Relaxed structures: Y3ScO6

In Y3ScO6, a fraction x of the Y atoms was replaced by La. Every composition used one cell of 10 atoms with 3 of these sites, and the atoms and the lattice relaxed.

La3ScO6 (R3), relaxed in PBE (Quantum ESPRESSO):
{"group": "R3", "cell": {"a": 6.031, "c": 15.248}, "sites": [["La", "3a", 0, 0, 0.1343], ["La", "3a", 0, 0, 0.3617], ["La", "3a", 0, 0, 0.631], ["O", "9b", 0.0527, 0.7138, 0.9168], ["O", "9b", 0.0679, 0.3856, 0.4234], ["Sc", "3a", 0, 0, 0.8524]]}
